Relaxed structures: MnAuAg

In MnAuAg, every Ag atom was replaced by Li, Cu, Pd or In. Each began in the structure of MnAuAg, and the atoms and the lattice relaxed within its symmetry.

MnAuLi (I4mm), held on the lattice of MnAuAg, spin-polarized, relaxed in PBEsol (VASP):
{"group": "I4mm", "cell": {"a": 3.321, "c": 8.666}, "sites": [["Au", "2a", 0, 0, 0.3386], ["Li", "2a", 0, 0, 0.6765], ["Mn", "2a", 0, 0, 0.9971]]}
